Computed properties of Mg3Sn2S2Te3 (R3m)

Mg3Sn2S2Te3 was built from Pb3Sn2S2Te3 (R3m; itself made from PbTe by substitution) by replacing Pb by Mg.

How was it computed?
VASP relaxed the cell in HSE06, with PBE PAW potentials (Mg, S, Sn_d, Te_GW), a 450 eV cutoff, Gaussian smearing of 0.02 eV, 25% exact exchange screened at 0.2 1/Å, and energies, forces and stresses corrected to twice the k-points along each axis by r2SCAN's change. A copy was also relaxed with r2SCAN (VASP).

Computing times, on virtual CPUs of a shared Intel Xeon server
Method | k-points | One run
HSE06 (VASP) | 4×4×4 | 7.7 min on 16 CPUs
r2SCAN (VASP) | 7×7×7 | 8 min on 1 CPU
r2SCAN+rVV10 (VASP) | 7×7×7 | 16 min on 2 CPUs
rMGGAC (VASP) | 7×7×7 | 26 min on 4 CPUs
r2SCAN0 (VASP) | 4×4×4 | 9.2 min on 16 CPUs
One run is the wall time to compute the 10-atom cell from scratch, at fixed geometry with those k-points, plus any analysis of its bands, orbitals and charges, which differs between methods. Semilocal runs correct the energies, forces and stresses of HSE06 (VASP) for a coarse k-mesh, and a single run's time leaves them out.

Spin-orbit coupling is left out of the properties listed below, though the crystal holds Te. The formation energy's elemental references include the S8 molecule. The HSE06 k-mesh is coarse, which can put its gap about 0.05 eV off.

Where are the atoms?
The crystal is trigonal (R3m). Its primitive cell in POSCAR format:
Mg3Sn2S2Te3
1.0
2.0584 3.5652 0
-2.0584 3.5652 0
0 -2.3768 17.1612
S Sn Te Mg
2 2 3 3
Direct
0.4026 0.4026 0.2079
0.6024 0.6024 0.8073
0.7011 0.7011 0.1033
0.5005 0.5005 0.5015
0.996 0.996 0.9881
0.7954 0.7954 0.3863
0.2079 0.2079 0.6238
0.0935 0.0935 0.2805
0.9061 0.9061 0.7184
0.2943 0.2943 0.883

What does the calculation predict?
Band gap (eV): HSE06 gives 0.27, r2SCAN gives 0.16
Formation energy (eV/atom): HSE06 gives −0.753, r2SCAN gives −0.793
Volume per atom (Å³): HSE06 gives 25.19, r2SCAN gives 25.39

r2SCAN0 typically makes a semiconductor's gap 0.7 eV too wide. The hybrid r2SCAN0 in the program VASP disagrees on the band gap, giving 0.96 eV.

What is known of its stability?
At 0 K, the machine-learned potential PET-OMat-S finds no imaginary vibration in a supercell of 40 atoms.